Relaxed structures: TiGeSi

In TiGeSi, one Si atom in 12 was replaced by Al, Zn or Ga. All runs used one cell of 36 atoms, in which the atoms and the lattice relaxed.

TiGeSi (Fdd2), relaxed in PBEsol:
{"group": "Fdd2", "cell": {"a": 4.875, "b": 8.618, "c": 8.354}, "sites": [["Ge", "8a", 0, 0, 0.0848], ["Si", "8a", 0, 0, 0.4165], ["Ti", "8a", 0, 0, 0.7487]]}

Al substituting for Si in TiGeSi (Fdd2), 1 in 12, relaxed in PBEsol:
36
Lattice="0 0 -8.3664 -7.3224 -0.0049 -4.1832 0.0058 8.6466 0" pbc="T T T"
Ge -7.315 0 -11.84
Si -6.103 6.484 -11.158
Ti -4.878 -0.003 -10.476
Ti -7.317 4.332 -10.459
Ge -6.097 2.167 -9.754
Ge -3.657 6.482 -9.74
Si -4.872 4.337 -9.024
Si -2.442 8.628 -9.024
Ti -3.66 2.159 -8.381
Ti -6.139 6.485 -8.403
Ti -1.175 6.48 -8.403
Ge -4.883 -0.001 -7.664
Ge -2.437 4.32 -7.664
Si -6.11 2.13 -6.983
Si -1.21 2.188 -6.983
Al -3.657 6.482 -6.96
Ti -2.406 0.063 -6.271
Ti -4.913 4.255 -6.271
Ge -3.66 2.159 -5.573
Ge -6.057 6.464 -5.591
Ge -1.257 6.501 -5.591
Si -0.004 0.011 -4.886
Si -7.316 4.307 -4.886
Si -2.461 4.341 -4.896
Si -4.853 8.624 -4.896
Ti -6.095 2.15 -4.206
Ti -1.225 2.168 -4.206
Ti -3.657 6.482 -4.124
Ge -2.432 0.005 -3.467
Ge -4.888 4.314 -3.467
Ge -0.004 4.319 -3.474
Si -3.66 2.159 -2.788
Si -1.211 6.481 -2.792
Ti -2.441 4.322 -2.109
Ti 0.003 8.633 -2.093
Ge -1.223 2.151 -1.388

Zn substituting for Si in TiGeSi (Fdd2), 1 in 12, relaxed in PBEsol:
36
Lattice="0 0 -8.3652 -7.3196 -0.0042 -4.1826 0.005 8.6491 0" pbc="T T T"
Ge -7.313 0.003 -11.841
Si -6.102 6.488 -11.156
Ti -7.311 4.337 -10.455
Ti -4.87 8.642 -10.471
Ge -6.095 2.164 -9.752
Ge -3.656 6.485 -9.714
Si -4.868 4.337 -9.022
Si -2.444 8.633 -9.022
Ti -3.659 2.16 -8.373
Ti -6.144 6.483 -8.408
Ti -1.168 6.486 -8.408
Ge -2.448 4.338 -7.655
Ge -4.864 8.632 -7.655
Si -6.105 2.123 -6.986
Si -1.212 2.197 -6.986
Zn -3.656 6.485 -6.958
Ti -2.404 0.071 -6.274
Ti -4.914 4.249 -6.274
Ge -3.659 2.16 -5.574
Ge -6.02 6.474 -5.613
Ge -1.292 6.495 -5.613
Si -0.007 0.002 -4.887
Si -7.31 4.318 -4.887
Si -2.462 4.339 -4.891
Si -4.85 8.631 -4.891
Ti -6.091 2.154 -4.208
Ti -1.226 2.166 -4.208
Ti -3.656 6.485 -4.119
Ge -2.433 0.002 -3.466
Ge -4.884 4.319 -3.466
Ge -0.005 4.318 -3.475
Si -3.659 2.16 -2.782
Si -1.21 6.482 -2.79
Ti -2.442 4.328 -2.106
Ti -0.001 8.633 -2.09
Ge -1.222 2.157 -1.387

Ga substituting for Si in TiGeSi (Fdd2), 1 in 12, relaxed in PBEsol:
36
Lattice="0 0 -8.3699 -7.3252 -0.0028 -4.1849 0.0032 8.6401 0" pbc="T T T"
Ge -7.321 0 -11.848
Si -6.105 6.479 -11.162
Ti -7.321 4.327 -10.468
Ti -4.879 8.637 -10.477
Ge -6.1 2.165 -9.757
Ge -3.66 6.479 -9.751
Si -4.877 4.33 -9.042
Si -2.443 8.627 -9.042
Ti -3.662 2.159 -8.382
Ti -6.135 6.482 -8.4
Ti -1.185 6.476 -8.4
Ge -4.892 0.006 -7.669
Ge -2.431 4.311 -7.669
Si -6.112 2.14 -6.982
Si -1.212 2.177 -6.982
Ga -3.66 6.479 -6.954
Ti -2.416 0.048 -6.279
Ti -4.907 4.27 -6.279
Ge -3.662 2.159 -5.575
Ge -6.078 6.466 -5.581
Ge -1.243 6.491 -5.581
Si -0.003 0.008 -4.888
Si -7.321 4.309 -4.888
Si -2.454 4.33 -4.891
Si -4.866 8.627 -4.891
Ti -6.099 2.154 -4.205
Ti -1.224 2.163 -4.205
Ti -3.66 6.479 -4.143
Ge -2.437 0.003 -3.472
Ge -4.886 4.315 -3.472
Ge -0.003 4.317 -3.478
Si -3.662 2.159 -2.787
Si -1.216 6.478 -2.792
Ti -2.442 4.321 -2.107
Ti 0.001 8.63 -2.098
Ge -1.223 2.152 -1.387
